Relaxed structures: Rb2PtCl4

In Rb2PtCl4, a fraction x of the Pt atoms was replaced by Pd. Every composition used one cell of 14 atoms with 2 of these sites, and the atoms and the lattice relaxed.

Rb2PdCl4 (P4/mmm), relaxed in PBEsol (VASP):
{"group": "P4/mmm", "cell": {"a": 7.156, "c": 4.327}, "sites": [["Cl", "4j", 0.2267, 0.2267, 0], ["Pd", "1a", 0, 0, 0], ["Rb", "2e", 0, 0.5, 0.5]]}
